Relaxed structures: SnPtSe4

In a sheet of SnPtSe4, every Se atom was replaced by S or Te. Each began in the structure of SnPtSe4, and the atoms and the in-plane lattice relaxed within its symmetry.

A sheet of SnPtSe4, relaxed in r2SCAN (VASP):
6
Lattice="6.52 0 0 0 3.7739 0 0 0 15.9823" pbc="T T F"
Se 2.033 0 6.492
Se 5.566 1.887 6.607
Pt 0 0 7.991
Sn 3.26 1.887 7.991
Se 0.954 1.887 9.375
Se 4.487 0 9.491

A sheet of SnPtSe4, relaxed in WC (SIESTA):
6
Lattice="6.5361 0 0 0 3.7773 0 0 0 15.9823" pbc="T T F"
Se 2.032 0 6.468
Se 5.582 1.889 6.58
Pt 0 0 7.991
Sn 3.268 1.889 7.991
Se 0.954 1.889 9.402
Se 4.504 0 9.514

A sheet of SnPtS4, relaxed in WC (SIESTA):
6
Lattice="6.2383 0 0 0 3.6066 0 0 0 15.8394" pbc="T T F"
S 1.935 0 6.501
S 5.336 1.803 6.607
Pt 0 0 7.92
Sn 3.119 1.803 7.92
S 0.902 1.803 9.233
S 4.303 0 9.338

A sheet of SnPtTe4, relaxed in r2SCAN (VASP):
6
Lattice="7.0171 0 0 0 4.0501 0 0 0 16.2658" pbc="T T F"
Te 2.166 0 6.488
Te 6.004 2.025 6.647
Pt 0 0 8.133
Sn 3.509 2.025 8.133
Te 1.014 2.025 9.619
Te 4.851 0 9.778

A sheet of SnPtTe4, relaxed in WC (SIESTA):
6
Lattice="6.9981 0 0 0 4.0407 0 0 0 16.2658" pbc="T T F"
Te 2.159 0 6.464
Te 5.988 2.02 6.616
Pt 0 0 8.133
Sn 3.499 2.02 8.133
Te 1.01 2.02 9.65
Te 4.839 0 9.801

A sheet of SnPtS4, held on the lattice of SnPtSe4, relaxed in r2SCAN (VASP):
6
Lattice="6.52 0 0 0 3.7739 0 0 0 15.9823" pbc="T T F"
S 2.022 0 6.666
S 5.584 1.887 6.755
Pt 0 0 7.991
Sn 3.26 1.887 7.991
S 0.936 1.887 9.227
S 4.498 0 9.316

A sheet of SnPtS4, held on the lattice of SnPtSe4, relaxed in WC (SIESTA):
6
Lattice="6.5363 0 0 0 3.7771 0 0 0 15.9823" pbc="T T F"
S 2.009 0 6.65
S 5.613 1.889 6.744
Pt 0 0 7.991
Sn 3.268 1.889 7.991
S 0.923 1.889 9.238
S 4.528 0 9.333
